Relaxed structures: Nb2AsP

Hydrostatic pressure was applied to Nb2AsP. The atoms and the lattice relaxed at each pressure.

Nb2AsP (Pc), at 3 GPa, relaxed in PBE (GPAW):
{"group": "Pc", "cell": {"a": 4.799, "b": 4.798, "c": 6.228, "beta": 112.64}, "sites": [["As", "2a", 0.9137, 0.1225, 0.333], ["Nb", "2a", 0.0063, 0.3802, 0], ["Nb", "2a", 0.494, 0.1314, 0.4992], ["P", "2a", 0.4207, 0.3729, 0.8373]]}

Nb2AsP (Pc), at 6 GPa, relaxed in PBE (GPAW):
{"group": "Pc", "cell": {"a": 4.778, "b": 4.778, "c": 6.187, "beta": 112.7}, "sites": [["As", "2a", 0.9138, 0.1225, 0.3332], ["Nb", "2a", 0.0062, 0.3802, 0.9998], ["Nb", "2a", 0.4939, 0.1314, 0.4989], ["P", "2a", 0.4209, 0.3728, 0.8376]]}

Nb2AsP (Pc), at 12 GPa, relaxed in PBE (GPAW):
{"group": "Pc", "cell": {"a": 4.743, "b": 4.743, "c": 6.109, "beta": 112.85}, "sites": [["As", "2a", 0.0862, 0.1226, 0.6664], ["Nb", "2a", 0.5063, 0.1315, 0.5016], ["Nb", "2a", 0.994, 0.38, 0.0007], ["P", "2a", 0.5788, 0.3725, 0.1619]]}
